Relaxed structures: ZnAl2O4

In ZnAl2O4, one Al atom in 16 was replaced by Fe, Sb or Au. All runs used one cell of 56 atoms, in which the atoms and the lattice relaxed.

Fe substituting for Al in ZnAl2O4 (Fd-3m), 1 in 16, spin-polarized, relaxed in HSE06:
{"group": "R-3m", "cell": {"a": 11.444, "c": 14.075}, "sites": [["Al", "9d", 0, 0.5, 0.5], ["Al", "18f", 0, 0.25, 0], ["Al", "18h", 0.0836, 0.1671, 0.669], ["Fe", "3b", 0, 0, 0.5], ["O", "6c", 0, 0, 0.2626], ["O", "18h", 0.0007, 0.5003, 0.2647], ["O", "18h", 0.0762, 0.1524, 0.4061], ["O", "18h", 0.0929, 0.1857, 0.9218], ["O", "36i", 0.0196, 0.2604, 0.7461], ["Zn", "6c", 0, 0, 0.1238], ["Zn", "18h", 0.0015, 0.5007, 0.8744]]}

Fe substituting for Al in ZnAl2O4 (Fd-3m), 1 in 16, spin-polarized, relaxed in PBEsol:
{"group": "R-3m", "cell": {"a": 11.458, "c": 14.081}, "sites": [["Al", "9d", 0, 0.5, 0.5], ["Al", "18f", 0, 0.25, 0], ["Al", "18h", 0.0836, 0.1671, 0.6686], ["Fe", "3b", 0, 0, 0.5], ["O", "6c", 0, 0, 0.2625], ["O", "18h", 0.0006, 0.5003, 0.2642], ["O", "18h", 0.0766, 0.1532, 0.4063], ["O", "18h", 0.0926, 0.1852, 0.9216], ["O", "36i", 0.0192, 0.2602, 0.7462], ["Zn", "6c", 0, 0, 0.124], ["Zn", "18h", 0.0015, 0.5008, 0.8745]]}

Fe substituting for Al in ZnAl2O4 (Fd-3m), 1 in 16, spin-polarized, relaxed in r2SCAN:
{"group": "R-3m", "cell": {"a": 11.441, "c": 14.071}, "sites": [["Al", "9d", 0, 0.5, 0.5], ["Al", "18f", 0, 0.25, 0], ["Al", "18h", 0.0836, 0.1671, 0.6689], ["Fe", "3b", 0, 0, 0.5], ["O", "6c", 0, 0, 0.2625], ["O", "18h", 0.0007, 0.5003, 0.2646], ["O", "18h", 0.0765, 0.1529, 0.406], ["O", "18h", 0.0927, 0.1855, 0.9218], ["O", "36i", 0.0194, 0.2603, 0.7462], ["Zn", "6c", 0, 0, 0.1239], ["Zn", "18h", 0.0014, 0.5007, 0.8744]]}

Fe substituting for Al in ZnAl2O4 (Fd-3m), 1 in 16, spin-polarized, relaxed in r2SCAN+rVV10:
{"group": "R-3m", "cell": {"a": 11.418, "c": 14.043}, "sites": [["Al", "9d", 0, 0.5, 0.5], ["Al", "18f", 0, 0.2501, 0], ["Al", "18h", 0.0836, 0.1671, 0.6689], ["Fe", "3b", 0, 0, 0.5], ["O", "6c", 0, 0, 0.2624], ["O", "18h", 0.0007, 0.5004, 0.2645], ["O", "18h", 0.0765, 0.1531, 0.406], ["O", "18h", 0.0927, 0.1854, 0.9217], ["O", "36i", 0.0193, 0.2603, 0.7462], ["Zn", "6c", 0, 0, 0.1239], ["Zn", "18h", 0.0014, 0.5007, 0.8743]]}

Sb substituting for Al in ZnAl2O4 (Fd-3m), 1 in 16, relaxed in HSE06:
{"group": "R-3m", "cell": {"a": 11.473, "c": 14.301}, "sites": [["Al", "9d", 0, 0.5, 0.5], ["Al", "18f", 0, 0.2501, 0], ["Al", "18h", 0.0841, 0.1682, 0.6754], ["O", "6c", 0, 0, 0.2576], ["O", "18h", 0.0028, 0.5014, 0.2657], ["O", "18h", 0.0806, 0.1613, 0.3928], ["O", "18h", 0.0929, 0.1858, 0.923], ["O", "36i", 0.0209, 0.2626, 0.7485], ["Sb", "3b", 0, 0, 0.5], ["Zn", "6c", 0, 0, 0.1206], ["Zn", "18h", 0.0029, 0.5015, 0.8739]]}

Sb substituting for Al in ZnAl2O4 (Fd-3m), 1 in 16, relaxed in PBEsol:
{"group": "R-3m", "cell": {"a": 11.486, "c": 14.311}, "sites": [["Al", "9d", 0, 0.5, 0.5], ["Al", "18f", 0, 0.2502, 0], ["Al", "18h", 0.0841, 0.1681, 0.6751], ["O", "6c", 0, 0, 0.2576], ["O", "18h", 0.0028, 0.5014, 0.2653], ["O", "18h", 0.0812, 0.1624, 0.393], ["O", "18h", 0.0927, 0.1853, 0.9228], ["O", "36i", 0.0202, 0.2623, 0.7486], ["Sb", "3b", 0, 0, 0.5], ["Zn", "6c", 0, 0, 0.1207], ["Zn", "18h", 0.0028, 0.5014, 0.8735]]}

Sb substituting for Al in ZnAl2O4 (Fd-3m), 1 in 16, relaxed in r2SCAN:
{"group": "R-3m", "cell": {"a": 11.468, "c": 14.305}, "sites": [["Al", "9d", 0, 0.5, 0.5], ["Al", "18f", 0, 0.2502, 0], ["Al", "18h", 0.0841, 0.1681, 0.6755], ["O", "6c", 0, 0, 0.2574], ["O", "18h", 0.0029, 0.5015, 0.2657], ["O", "18h", 0.0809, 0.1618, 0.3925], ["O", "18h", 0.0928, 0.1856, 0.923], ["O", "36i", 0.0206, 0.2625, 0.7486], ["Sb", "3b", 0, 0, 0.5], ["Zn", "6c", 0, 0, 0.1205], ["Zn", "18h", 0.0026, 0.5013, 0.8735]]}

Sb substituting for Al in ZnAl2O4 (Fd-3m), 1 in 16, relaxed in r2SCAN+rVV10:
{"group": "R-3m", "cell": {"a": 11.442, "c": 14.278}, "sites": [["Al", "9d", 0, 0.5, 0.5], ["Al", "18f", 0, 0.2503, 0], ["Al", "18h", 0.084, 0.1681, 0.6756], ["O", "6c", 0, 0, 0.2572], ["O", "18h", 0.0031, 0.5015, 0.2656], ["O", "18h", 0.081, 0.162, 0.3924], ["O", "18h", 0.0928, 0.1855, 0.923], ["O", "36i", 0.0204, 0.2624, 0.7486], ["Sb", "3b", 0, 0, 0.5], ["Zn", "6c", 0, 0, 0.1205], ["Zn", "18h", 0.0024, 0.5012, 0.8733]]}

Au substituting for Al in ZnAl2O4 (Fd-3m), 1 in 16, spin-polarized, relaxed in HSE06:
{"group": "R-3m", "cell": {"a": 11.457, "c": 14.208}, "sites": [["Al", "9d", 0, 0.5, 0.5], ["Al", "18f", 0, 0.2502, 0], ["Al", "18h", 0.0838, 0.1676, 0.6726], ["Au", "3b", 0, 0, 0.5], ["O", "6c", 0, 0, 0.2594], ["O", "18h", 0.002, 0.501, 0.2655], ["O", "18h", 0.0794, 0.1587, 0.397], ["O", "18h", 0.0929, 0.1858, 0.9225], ["O", "36i", 0.0202, 0.2616, 0.7475], ["Zn", "6c", 0, 0, 0.122], ["Zn", "18h", 0.0021, 0.5011, 0.8733]]}

Au substituting for Al in ZnAl2O4 (Fd-3m), 1 in 16, spin-polarized, relaxed in PBEsol:
{"group": "R-3m", "cell": {"a": 11.471, "c": 14.22}, "sites": [["Al", "9d", 0, 0.5, 0.5], ["Al", "18f", 0, 0.2502, 0], ["Al", "18h", 0.0838, 0.1676, 0.6724], ["Au", "3b", 0, 0, 0.5], ["O", "6c", 0, 0, 0.2592], ["O", "18h", 0.0019, 0.501, 0.2651], ["O", "18h", 0.0801, 0.1601, 0.3967], ["O", "18h", 0.0927, 0.1854, 0.9223], ["O", "36i", 0.0196, 0.2614, 0.7476], ["Zn", "6c", 0, 0, 0.1221], ["Zn", "18h", 0.002, 0.501, 0.873]]}

Au substituting for Al in ZnAl2O4 (Fd-3m), 1 in 16, spin-polarized, relaxed in r2SCAN:
{"group": "R-3m", "cell": {"a": 11.452, "c": 14.215}, "sites": [["Al", "9d", 0, 0.5, 0.5], ["Al", "18f", 0, 0.2503, 0], ["Al", "18h", 0.0838, 0.1676, 0.6729], ["Au", "3b", 0, 0, 0.5], ["O", "6c", 0, 0, 0.2591], ["O", "18h", 0.0021, 0.5011, 0.2654], ["O", "18h", 0.0799, 0.1597, 0.3963], ["O", "18h", 0.0928, 0.1856, 0.9225], ["O", "36i", 0.0199, 0.2615, 0.7477], ["Zn", "6c", 0, 0, 0.1218], ["Zn", "18h", 0.0018, 0.5009, 0.873]]}

Au substituting for Al in ZnAl2O4 (Fd-3m), 1 in 16, spin-polarized, relaxed in r2SCAN+rVV10:
{"group": "R-3m", "cell": {"a": 11.427, "c": 14.187}, "sites": [["Al", "9d", 0, 0.5, 0.5], ["Al", "18f", 0, 0.2503, 0], ["Al", "18h", 0.0838, 0.1676, 0.6729], ["Au", "3b", 0, 0, 0.5], ["O", "6c", 0, 0, 0.259], ["O", "18h", 0.0022, 0.5011, 0.2654], ["O", "18h", 0.0799, 0.1599, 0.3963], ["O", "18h", 0.0928, 0.1856, 0.9225], ["O", "36i", 0.0197, 0.2615, 0.7477], ["Zn", "6c", 0, 0, 0.1218], ["Zn", "18h", 0.0017, 0.5008, 0.8728]]}
